Relaxed structures: PbCl2

In PbCl2, every Pb atom was replaced by Sr, Sn, Ba or Hg. Each began in the structure of PbCl2, and the atoms and the lattice relaxed within its symmetry.

PbCl2 (Pnma), relaxed in AM05 (SIESTA):
{"group": "Pnma", "cell": {"a": 7.601, "b": 4.555, "c": 9.177}, "sites": [["Cl", "4c", 0.0148, 0.75, 0.6591], ["Cl", "4c", 0.1417, 0.75, 0.08], ["Pb", "4c", 0.2368, 0.75, 0.4062]]}

SrCl2 (Pnma), relaxed in PBEsol (GPAW):
{"group": "Pnma", "cell": {"a": 7.46, "b": 4.487, "c": 8.927}, "sites": [["Cl", "4c", 0.0217, 0.75, 0.6656], ["Cl", "4c", 0.1427, 0.75, 0.0737], ["Sr", "4c", 0.2469, 0.75, 0.3871]]}

SrCl2 (Pnma), relaxed in AM05 (SIESTA):
{"group": "Pnma", "cell": {"a": 7.531, "b": 4.56, "c": 9.017}, "sites": [["Cl", "4c", 0.0201, 0.75, 0.6652], ["Cl", "4c", 0.1427, 0.75, 0.0749], ["Sr", "4c", 0.2463, 0.75, 0.3894]]}

SnCl2 (Pnma), relaxed in PBEsol (GPAW):
{"group": "Pnma", "cell": {"a": 7.647, "b": 4.311, "c": 9.198}, "sites": [["Cl", "4c", 0.018, 0.75, 0.6525], ["Cl", "4c", 0.1424, 0.75, 0.0806], ["Sn", "4c", 0.2322, 0.75, 0.4239]]}

SnCl2 (Pnma), relaxed in AM05 (SIESTA):
{"group": "Pnma", "cell": {"a": 7.676, "b": 4.396, "c": 9.293}, "sites": [["Cl", "4c", 0.0148, 0.75, 0.6527], ["Cl", "4c", 0.1425, 0.75, 0.0819], ["Sn", "4c", 0.2329, 0.75, 0.4217]]}

BaCl2 (Pnma), relaxed in AM05 (SIESTA):
{"group": "Pnma", "cell": {"a": 7.833, "b": 4.763, "c": 9.434}, "sites": [["Ba", "4c", 0.2475, 0.75, 0.3854], ["Cl", "4c", 0.0265, 0.75, 0.6695], ["Cl", "4c", 0.1435, 0.75, 0.0713]]}

HgCl2 (Cmce), relaxed in PBEsol (GPAW):
{"group": "Cmce", "cell": {"a": 4.424, "b": 6.487, "c": 12.17}, "sites": [["Cl", "8f", 0, 0.2111, 0.6197], ["Hg", "4a", 0, 0, 0]]}

HgCl2 (Pnma), held on the lattice of PbCl2, relaxed in PBEsol (GPAW):
{"group": "Pnma", "cell": {"a": 7.531, "b": 4.477, "c": 9.053}, "sites": [["Cl", "4c", 0.0689, 0.25, 0.3676], ["Cl", "4c", 0.0983, 0.75, 0.1085], ["Hg", "4c", 0.2443, 0.75, 0.5313]]}
